Relaxed structures: LiAlO2

In LiAlO2, every Al atom was replaced by Sc or In. Each began in the structure of LiAlO2, and the atoms and the lattice relaxed within its symmetry.

LiScO2 (P3m1), held on the lattice of LiAlO2, relaxed in PBE (VASP):
{"group": "P3m1", "cell": {"a": 3.065, "c": 5.05}, "sites": [["Li", "1b", "1/3", "2/3", 0.495], ["O", "1a", 0, 0, 0.3838], ["O", "1b", "1/3", "2/3", 0.8629], ["Sc", "1a", 0, 0, 0.0189]]}
